Computed properties of Au2AgCuIn2 (P-4m2)

The starting structure is that of AuIn2 (Fm-3m), with 1/4 of the In replaced by Ag and 1/4 of the In replaced by Cu in one ordered arrangement.

We optimised the atoms and lattice with plane-wave r2SCAN in our DFT code, keeping the symmetry. For comparison we relaxed it with the hybrid HSE06 (our DFT code), PBEsol (our DFT code) and the machine-learned potential SevenNet-l3i5.

Computing times, on virtual CPUs of a shared AMD EPYC server
Method | k-points | One run
r2SCAN (our DFT code) | 10×10×6 | 91 s on 1 CPU
r2SCAN (VASP) | 10×10×6 | not given
PBEsol (our DFT code) | 10×10×6 | 55 s on 1 CPU
r2SCAN-L (VASP) | 10×10×6 | not given
r2SCAN+SOC (our DFT code) | 10×10×6 | 2 min on 2 CPUs
HSE06 (our DFT code) | 8×8×5 | 74 s on 6 CPUs
SevenNet-l3i5 | n/a | under 1 s on 1 CPU
One run is the wall time to compute the 6-atom cell from scratch, at fixed geometry with those k-points, plus any analysis of its bands, orbitals and charges, which differs between methods.

HSE06 tends to make a metal's bands too wide and its moments too large, so a GGA is often nearer to measurement. The density of states is a broadened average over interpolated bands, and can be 20% or more from the value at the Fermi level itself.

Method | Formation energy (eV/atom) | Volume per atom (Å³) | Density of states at E_F (states/eV per atom) | Highest phonon at Γ (cm⁻¹)
r2SCAN | −0.068 | 20.99 | 0.36 | n/a
HSE06 | −0.050 | 21.33 | 0.35 | 154
PBEsol | −0.014 | 20.48 | 0.37 | 166
SevenNet-l3i5 | −0.032 | 21.75 | n/a | 136

It has no band gap in r2SCAN. It has none in HSE06 either.

At 0 K, PBEsol finds it unstable against strain.

data_Au2AgCuIn2
_symmetry_space_group_name_H-M 'P-4m2'
_symmetry_Int_Tables_number 115
_cell_length_a 4.214
_cell_length_b 4.214
_cell_length_c 7.091
_cell_angle_alpha 90
_cell_angle_beta 90
_cell_angle_gamma 90
loop_
_atom_site_label
_atom_site_fract_x
_atom_site_fract_y
_atom_site_fract_z
Cu1 0 0 0.5
Ag1 0.5 0.5 0
In1 0 0 0
In2 0.5 0.5 0.5
Au1 0 0.5 0.2617